Relaxed structures: Fe

In pure Fe, every Fe atom was replaced by Mn, Co or Ru. Each began in the structure of Fe, and the atoms and the lattice relaxed within its symmetry.

Mn (I4/mmm), spin-polarized, relaxed in PBE (Quantum ESPRESSO):
{"group": "I4/mmm", "cell": {"a": 2.581, "c": 3.456}, "sites": [["Mn", "2a", 0, 0, 0]]}
